Relaxed structures: LiAgAl2Se3Te

In LiAgAl2Se3Te, every Al atom was replaced by Sc, Ga or In. Each began in the structure of LiAgAl2Se3Te, and the atoms and the lattice relaxed within its symmetry.

LiAgAl2Se3Te (P1), relaxed in PBEsol (our DFT code):
8
Lattice="6.2667 -2.9879 -0.1608 6.2391 2.9293 -0.144 -2.6609 0.0278 5.4352" pbc="T T T"
Te 6.184 -1.364 -0.128
Li 10.418 -0.134 0.439
Se 2.448 -1.404 1.44
Al 6.837 0.116 1.911
Se 4.934 1.44 2.544
Al 3.04 0.12 3.209
Se 7.526 -1.375 3.675
Ag -0.665 0.055 4.708

LiAgAl2Se3Te (P1), relaxed in vdW-DF-cx (SIESTA):
8
Lattice="6.2874 -3.0114 -0.2123 6.2712 2.9768 -0.1981 -2.7156 0.0202 5.5371" pbc="T T T"
Te 6.221 -1.374 -0.183
Li 10.437 -0.092 0.347
Se 2.432 -1.421 1.478
Al 6.837 0.125 1.873
Se 4.919 1.46 2.517
Al 3.027 0.131 3.251
Se 7.531 -1.36 3.669
Ag -0.668 0.023 4.781

LiAgSc2Se3Te (P1), relaxed in PBEsol (our DFT code):
8
Lattice="6.7517 -3.0581 0.0372 6.7371 3.0297 0.0201 -2.7157 -0.0083 5.3559" pbc="T T T"
Te 6.72 -1.477 0.045
Li 11.334 -0.05 0.761
Se 2.712 -1.49 1.397
Sc 7.435 0.15 2.161
Se 5.369 1.558 2.655
Sc 3.34 0.138 3.264
Se 8.134 -1.451 4.033
Ag -0.589 0 4.667

LiAgSc2Se3Te (P1), relaxed in vdW-DF-cx (SIESTA):
8
Lattice="6.8094 -3.0864 0.0301 6.7915 3.0502 0.0098 -2.7456 -0.0096 5.4071" pbc="T T T"
Te 6.786 -1.49 0.033
Li 11.42 -0.033 0.757
Se 2.72 -1.507 1.45
Sc 7.482 0.141 2.162
Se 5.395 1.536 2.642
Sc 3.357 0.14 3.308
Se 8.217 -1.441 4.046
Ag -0.575 -0.024 4.695

LiAgGa2Se3Te (P1), relaxed in PBEsol (our DFT code):
8
Lattice="6.3016 -2.9873 -0.1564 6.2687 2.9177 -0.1357 -2.669 0.0336 5.4389" pbc="T T T"
Te 6.211 -1.393 -0.121
Li 10.453 -0.155 0.454
Se 2.472 -1.399 1.42
Ga 6.867 0.109 1.901
Se 4.968 1.462 2.563
Ga 3.071 0.111 3.227
Se 7.566 -1.377 3.696
Ag -0.655 0.074 4.718

LiAgGa2Se3Te (P1), relaxed in vdW-DF-cx (SIESTA):
8
Lattice="6.3634 -3.0207 -0.1928 6.335 2.9607 -0.1758 -2.7268 0.0281 5.5505" pbc="T T T"
Te 6.274 -1.415 -0.16
Li 10.538 -0.149 0.392
Se 2.486 -1.424 1.45
Ga 6.91 0.115 1.882
Se 4.994 1.492 2.57
Ga 3.089 0.113 3.282
Se 7.627 -1.375 3.714
Ag -0.656 0.064 4.816

LiAgIn2Se3Te (P1), relaxed in PBEsol (our DFT code):
8
Lattice="6.6961 -3.055 -0.0433 6.6715 3.0039 -0.0271 -2.7401 0.0259 5.5325" pbc="T T T"
Te 6.621 -1.573 -0.01
Li 11.156 -0.115 0.678
Se 2.706 -1.437 1.368
In 7.335 0.121 2.068
Se 5.325 1.643 2.712
In 3.324 0.116 3.377
Se 8.037 -1.407 4.07
Ag -0.614 0.07 4.812

LiAgIn2Se3Te (P1), relaxed in vdW-DF-cx (SIESTA):
8
Lattice="6.771 -3.0735 -0.0622 6.7506 3.0316 -0.0475 -2.7875 0.0225 5.6265" pbc="T T T"
Te 6.69 -1.596 -0.025
Li 11.262 -0.113 0.653
Se 2.731 -1.452 1.399
In 7.402 0.128 2.064
Se 5.37 1.663 2.731
In 3.359 0.113 3.435
Se 8.133 -1.393 4.101
Ag -0.609 0.073 4.89

LiAgGa2Se3Te (P1), held on the lattice of LiAgAl2Se3Te, relaxed in r2SCAN (our DFT code):
8
Lattice="6.2695 -3.0081 -0.1864 6.258 2.9835 -0.1758 -2.689 0.0148 5.4965" pbc="T T T"
Te 6.2 -1.349 -0.159
Li 10.442 -0.088 0.394
Se 2.435 -1.423 1.462
Ga 6.837 0.127 1.889
Se 4.922 1.463 2.529
Ga 3.033 0.126 3.237
Se 7.513 -1.37 3.68
Ag -0.679 0.027 4.752

LiAgGa2Se3Te (P1), held on the lattice of LiAgAl2Se3Te, relaxed in PBEsol (our DFT code):
8
Lattice="6.2666 -2.9879 -0.1608 6.239 2.9293 -0.144 -2.6609 0.0278 5.4352" pbc="T T T"
Te 6.174 -1.387 -0.126
Li 10.4 -0.15 0.442
Se 2.461 -1.402 1.416
Ga 6.832 0.115 1.892
Se 4.939 1.47 2.554
Ga 3.052 0.112 3.22
Se 7.52 -1.375 3.686
Ag -0.657 0.069 4.715

LiAgGa2Se3Te (P1), held on the lattice of LiAgAl2Se3Te, relaxed in vdW-DF-cx (SIESTA):
8
Lattice="6.2859 -3.012 -0.2138 6.2689 2.9758 -0.1999 -2.7162 0.0202 5.5388" pbc="T T T"
Te 6.194 -1.406 -0.178
Li 10.412 -0.132 0.346
Se 2.458 -1.426 1.436
Ga 6.826 0.13 1.849
Se 4.925 1.509 2.537
Ga 3.045 0.117 3.259
Se 7.522 -1.361 3.677
Ag -0.662 0.057 4.8
